Computed properties of Zn4Si3GeN8 (P1)

This crystal was derived from ZnGeN2 (Pna21) by replacing 75% of the Ge by Si in an ordered pattern.

Method
Structure relaxed by LDA in the program VASP. Also run on that structure: GLLB-SC (GPAW). Relaxed separately: the machine-learned potential PET-MAD-S 1.6.

Computing times, on virtual CPUs of a shared server
Method | k-points | One run
LDA (VASP) | 4×4×5 | not given
GLLB-SC (GPAW) | 4×4×5 | 5.5 min on 2 CPUs
PET-MAD-S 1.6 | n/a | under 1 s on 1 CPU
One run is the wall time to compute the 16-atom cell from scratch, at fixed geometry with those k-points, plus any analysis of its bands, orbitals and charges, which differs between methods.

Structure
The crystal is triclinic (P1). Its primitive cell in extended XYZ format, in Å:
16
Lattice="5.2546 0.0056 -0.0015 0.0066 6.2283 -0.0037 -0.0014 -0.003 5.0318" pbc="T T T"
N 3.192 5.29 2.01
N 2.045 0.854 4.517
N 4.787 2.198 4.52
N 0.562 4.059 2.014
N 2.936 2.475 1.846
N 0.29 0.62 1.738
N 4.935 5.609 4.248
N 2.288 3.812 4.254
Zn 3.084 5.452 0.004
Zn 4.842 2.348 2.513
Zn 2.165 0.753 2.514
Zn 0.446 3.919 0
Si 0.386 0.756 5.028
Si 4.863 5.454 2.505
Si 2.233 3.914 2.518
Ge 3.023 2.333 0.004

Stability
At 0 K, PET-MAD-S 1.6 finds no imaginary vibration in a supercell of 64 atoms. Its LDA energy of mixing from ZnGeN2 and ZnSiN2 in the Pna21 structure is +4 meV/atom.

Properties
Property | Method and value
Band gap (eV) | LDA gives 3.30, GLLB-SC gives 5.01
Formation energy (eV/atom) | LDA gives −0.966, PET-MAD-S 1.6 gives −0.841
Volume per atom (Å³) | LDA gives 10.29, PET-MAD-S 1.6 gives 10.53
Bulk modulus (GPa) | PET-MAD-S 1.6 gives 196
Harmonic-mean electron mass (m_e) | LDA gives 0.320, GLLB-SC gives 0.311

In LDA the gap is nearly direct; the valence edge is mainly N p; the conduction edge is mainly N s and Zn s.